Tetragonal La4ZrPb3O4 from first principles

This crystal was modelled from LaSnO (P4/nmm) by replacing 75% of the Sn by Pb in an ordered pattern, then replacing Sn by Zr.

PBEsol: plane-wave DFT (our DFT code), gave the structure
HSE06: hybrid DFT (our DFT code), relaxed for itself
HSE12s+SOC: hybrid DFT (our DFT code), relaxed for itself
MACE-MPA-0: machine-learned potential, relaxed for itself

Computing times, on virtual CPUs of a shared AMD EPYC server
Method | k-points | One run
PBEsol (our DFT code) | 6×6×6 | 72 s on 1 CPU
r2SCAN (our DFT code) | 6×6×6 | 91 s on 1 CPU
HSE06 (our DFT code) | 6×6×6 | 61 s on 12 CPUs
HSE12s+SOC (our DFT code) | 6×6×6 | 7 min on 16 CPUs
MACE-MPA-0 | n/a | under 1 s on 1 CPU
One run is the wall time to compute the 12-atom cell from scratch, at fixed geometry with those k-points, plus any analysis of its bands, orbitals and charges, which differs between methods.

A machine-learned potential finds that this structure, once disturbed, distorts and gains at least 6 meV per atom. HSE06 tends to make a metal's bands too wide and its moments too large, so a GGA is often nearer to measurement. HSE12s+SOC tends to make a metal's bands too wide and its moments too large, so a GGA is often nearer to measurement. HSE12s is a refit of the screened hybrid HSE06, with more exact exchange of half the range. The density of states is a broadened average over interpolated bands, and can be 20% or more from the value at the Fermi level itself.

Property | PBEsol | HSE06 | HSE12s+SOC | MACE-MPA-0
Formation energy (eV/atom) | −2.055 | −2.128 | n/a | −2.110
Volume per atom (Å³) | 23.61 | 24.42 | 24.32 | 23.79
Density of states within 0.4 eV of E_F (states/eV per atom) | 0.44 | 0.22 | 0.25 | n/a
Highest phonon at Γ (cm⁻¹) | 503 | 519 | n/a | 461

It has no band gap in PBEsol. It has none in HSE06 or HSE12s+SOC either. GAM in the program VASP disagrees on the density of states within 0.4 eV of E_F, giving 0.61 states/eV per atom.

At 0 K, PBEsol finds a vibration that is very soft or unstable.

The crystal is tetragonal, I4mm (No. 107), with a = 5.760 Å, c = 17.080 Å. Its sites are O 8c (0.252, 0.252, 0.2474); Pb 4b (0, 1/2, 0.0382), 2a (0, 0, 0.4537); Zr 2a (0, 0, 0.9883); La 4b (0, 1/2, 0.3173), 2a (0, 0, 0.6777), 2a (0, 0, 0.1796).